Monoclinic TiSn3SSe7 from first principles

The starting structure is that of SnSe2 (P-3m1), with 1/4 of the Sn replaced by Ti and 1/8 of the Se replaced by S in one ordered arrangement.

Method
The geometry is from r2SCAN+D3(BJ) (VASP, 450 eV cutoff) under symmetry constraints. Values from rev-vdW-DF2 (VASP) follow a separate relaxation.

Computing times, on virtual CPUs of a shared AMD EPYC server
Method | k-points | One run
r2SCAN+D3(BJ) (VASP) | 5×8×3 | 4.9 min on 2 CPUs
rev-vdW-DF2 (VASP) | 5×8×3 | 3.5 min on 2 CPUs
MGGAC (VASP) | 5×8×3 | 7 min on 1 CPU
r2SCAN+rVV10 (VASP) | 5×8×3 | 4.4 min on 2 CPUs
HSE06+D3(BJ) (VASP) | 6×8×4 | 54 min on 16 CPUs
One run is the wall time to compute the 12-atom cell from scratch, at fixed geometry with those k-points, plus any analysis of its bands, orbitals and charges, which differs between methods. HSE06+D3(BJ) (VASP) takes its exact exchange from every second k-point along each axis.

The formation energy's elemental references include the S8 molecule. Optical values are for the mean permittivity over polarisations, from direct transitions, broadened by 0.1 eV or more, and lack excitons, local fields and phonons. They have a k-mesh of their own (8×12×4), which can leave them a few per cent off. Free electrons have Gaussian fillings of 0.2 eV here, and an assumed damping of 0.1 eV. In tests on known metals, the reflectance of orange or red light was typically 5 points off, but up to 30 in coloured ones such as copper and gold. In tests on known crystals, the index and extinction at 193 nm were typically 0.1 off, and at times 0.6.

Structure
data_TiSn3SSe7
_symmetry_space_group_name_H-M 'Pm'
_symmetry_Int_Tables_number 6
_cell_length_a 6.544
_cell_length_b 3.749
_cell_length_c 12.191
_cell_angle_alpha 90
_cell_angle_beta 90.48
_cell_angle_gamma 90
loop_
_atom_site_label
_atom_site_fract_x
_atom_site_fract_y
_atom_site_fract_z
S1 0.6761 0 0.6151
Ti1 0.9885 0 0.5124
Se1 0.1598 0.5 0.6256
Se2 0.3333 0 0.868
Se3 0.1689 0.5 0.1287
Se4 0.3126 0 0.3786
Se5 0.8305 0.5 0.8673
Se6 0.6711 0 0.1298
Se7 0.8531 0.5 0.3815
Sn1 0.0006 0 0.9975
Sn2 0.5012 0.5 0.9992
Sn3 0.5044 0.5 0.4963

Properties
Property | r2SCAN+D3(BJ) | rev-vdW-DF2
Formation energy (eV/atom) | −0.638 | −0.532
Volume per atom (Å³) | 24.92 | 24.73
Reflectance at 589 nm (%) | 30.8 | 37.4
Refractive index at 589 nm | 3.23 | 3.39
Extinction coefficient at 193 nm | 2.30 | 2.32

It has no band gap in r2SCAN+D3(BJ), and the states at the Fermi level are mainly Se p.